Computed properties of FeTi2Se3S (Cm)

FeTi2Se3S was modelled from FeTi2S4 (C2/m) by replacing 75% of the S by Se in an ordered pattern.

VASP relaxed the cell in PBE, with PBE PAW potentials (S, Ti_sv, Fe, Se), a 450 eV cutoff, Gaussian smearing of 0.1 eV. A copy was also relaxed with the machine-learned potential MACE-MPA-0.

Computing times, on virtual CPUs of a shared server
Method | k-points | One run
PBE (VASP) | 11×7×11 | 3.2 min on 12 CPUs
MACE-MPA-0 | n/a | under 1 s on 1 CPU
One run is the wall time to compute the 7-atom cell from scratch, at fixed geometry with those k-points, plus any analysis of its bands, orbitals and charges, which differs between methods.

The density of states is a broadened average over interpolated bands, and can be 20% or more from the value at the Fermi level itself. The formation energy's elemental references include the S8 molecule. The spins were started parallel, and another order may lie lower.

data_FeTi2Se3S
_symmetry_space_group_name_H-M 'Cm'
_symmetry_Int_Tables_number 8
_cell_length_a 13.306
_cell_length_b 3.499
_cell_length_c 6.149
_cell_angle_alpha 90
_cell_angle_beta 116.79
_cell_angle_gamma 90
loop_
_atom_site_label
_atom_site_fract_x
_atom_site_fract_y
_atom_site_fract_z
Se1 0.1183 0 0.4526
Se2 0.8876 0 0.5489
Se3 0.6221 0 0.9545
S1 0.3721 0 0.0353
Ti1 0.753 0 0.743
Ti2 0.2552 0 0.2608
Fe1 0.9917 0 0.0049

Property | PBE | MACE-MPA-0
Formation energy (eV/atom) | −0.950 | −0.952
Spin moment per atom (μB) | 0.33 | n/a
Volume per atom (Å³) | 18.25 | 18.04
Bulk modulus (GPa) | n/a | 46
Density of states within 0.4 eV of E_F (states/eV per atom) | 0.74 | n/a

It has no band gap in PBE, and the states at the Fermi level are mainly Fe d and Ti d.

At 0 K, MACE-MPA-0 finds no imaginary vibration in a supercell of 14 atoms. Its PBE energy of mixing from FeTi2S4 and FeTi2Se4 in the C2/m structure is +8 meV/atom.